Relaxed structures: LaTaO4

In LaTaO4, every Ta atom was replaced by P, As or Sb. Each began in the structure of LaTaO4, and the atoms and the lattice relaxed within its symmetry.

LaSbO4 (Cmc21), unstable to distortion according to a learned potential, relaxed in PBE (VASP):
{"group": "Cmc2_1", "cell": {"a": 4.003, "b": 14.921, "c": 5.648}, "sites": [["La", "4a", 0, 0.1711, 0.8281], ["O", "4a", 0, 0.0886, 0.2469], ["O", "4a", 0, 0.3039, 0.58], ["O", "4a", 0, 0.335, 0.0576], ["O", "4a", 0, 0.4665, 0.4396], ["Sb", "4a", 0, 0.4152, 0.7812]]}

LaAsO4 (Cmc21), held on the lattice of LaTaO4, relaxed in PBE (VASP):
{"group": "Cmc2_1", "cell": {"a": 3.973, "b": 14.983, "c": 5.666}, "sites": [["As", "4a", 0, 0.4005, 0.6874], ["La", "4a", 0, 0.1126, 0.672], ["O", "4a", 0, 0.0793, 0.2271], ["O", "4a", 0, 0.3304, 0.932], ["O", "4a", 0, 0.3387, 0.4314], ["O", "4a", 0, 0.4861, 0.1167]]}
